Monoclinic Mg5Se3STe from first principles

This crystal was built from Ca5Se4Te (I4/m) by replacing Ca by Mg, then replacing 25% of the Se by S in an ordered pattern.

HSE06: hybrid DFT (VASP), gave the structure
r2SCAN: meta-GGA DFT (VASP), relaxed for itself

Computing times, on virtual CPUs of a shared Intel Xeon server
Method | k-points | One run
HSE06 (VASP) | 3×3×3 | 6.8 min on 2 CPUs
r2SCAN (VASP) | 6×6×6 | 3.3 min on 2 CPUs
M06 (VASP) | 3×3×3 | 3.9 min on 4 CPUs
One run is the wall time to compute the 10-atom cell from scratch, at fixed geometry with those k-points, plus any analysis of its bands, orbitals and charges, which differs between methods. Semilocal runs correct the energies, forces and stresses of HSE06 (VASP) for a coarse k-mesh, and a single run's time leaves them out.

Spin-orbit coupling is left out of the properties listed below, though the crystal holds Te. The formation energy's elemental references include the S8 molecule. The HSE06 k-mesh is coarse, which can put its gap about 0.05 eV off.

data_Mg5Se3STe
_symmetry_space_group_name_H-M 'Cm'
_symmetry_Int_Tables_number 8
_cell_length_a 12.278
_cell_length_b 5.527
_cell_length_c 8.696
_cell_angle_alpha 90
_cell_angle_beta 134.9
_cell_angle_gamma 90
loop_
_atom_site_label
_atom_site_fract_x
_atom_site_fract_y
_atom_site_fract_z
Mg1 0.0044 0 0.017
Mg2 0.1833 0 0.78
Mg3 0.8223 0 0.2132
Mg4 0.6061 0 0.4192
Mg5 0.3833 0 0.5731
S1 0.1018 0 0.4042
Se1 0.8965 0 0.5945
Se2 0.3031 0 0.1994
Se3 0.698 0 0.7993
Te1 0.5013 0 0.0002

Property | Method and value
Band gap (eV) | HSE06 gives 2.37, r2SCAN gives 2.18
Formation energy (eV/atom) | HSE06 gives −1.313, r2SCAN gives −1.372
Volume per atom (Å³) | HSE06 gives 20.90, r2SCAN gives 21.02

In HSE06 the gap is indirect. M06 typically makes a semiconductor's gap 0.5 eV too wide. The hybrid M06 in the program VASP disagrees on the band gap, giving 3.12 eV. PBEsol in the program VASP disagrees on the band gap, giving 1.54 eV.

At 0 K, the machine-learned potential PET-OMAD-S finds no imaginary vibration in a supercell of 80 atoms. Its HSE06 energy of mixing from Mg5Se4Te and Mg5S4Te in the I4/m structure is +3 meV/atom.